Trigonal Hf6GeBi2 from first principles

Hf6GeBi2 was built from Zr6GeBi2 (P-62m) by rearranging the Ge and Bi atoms into a pattern of space group P-6, then replacing Zr by Hf, then rearranging the Bi and Ge atoms into a pattern of space group P3.

Structure relaxed by r2SCAN in the program VASP. Relaxed separately: the machine-learned potential MACE-MPA-0.

Computing times, on virtual CPUs of a shared Intel Xeon server
Method | k-points | One run
r2SCAN (VASP) | 5×5×5 | not given
r2SCAN (GPAW) | 5×5×5 | 16 min on 8 CPUs
HLE17 (VASP) | 5×5×5 | not given
HSE06 (VASP) | 3×3×3 | not given
MACE-MPA-0 | n/a | under 1 s on 1 CPU
One run is the wall time to compute the 18-atom cell from scratch, at fixed geometry with those k-points, plus any analysis of its bands, orbitals and charges, which differs between methods.

{"space_group": "P3 (No. 143)", "abc_angstrom": [7.548, 7.548, 7.938], "angles": [90, 90, 120], "sites": [["Bi", "1a", 0, 0, 0.9965], ["Ge", "1a", 0, 0, 0.5111], ["Hf", "3d", 0.0199, 0.6018, 0.9857], ["Hf", "3d", 0.0085, 0.6064, 0.5071], ["Hf", "3d", 0.2451, 0.0014, 0.2701], ["Hf", "3d", 0.0138, 0.2653, 0.7371], ["Bi", "1c", 0.6667, 0.3333, 0.2412], ["Bi", "1c", 0.6667, 0.3333, 0.7535], ["Bi", "1b", 0.3333, 0.6667, 0.2488], ["Ge", "1b", 0.3333, 0.6667, 0.7491]]}

Method | Formation energy (eV/atom) | Volume per atom (Å³) | Bulk modulus (GPa)
r2SCAN | −0.298 | 21.76 | n/a
MACE-MPA-0 | −0.268 | 21.71 | 120

It has no band gap in r2SCAN.

At 0 K, MACE-MPA-0 finds no imaginary vibration at the zone centre.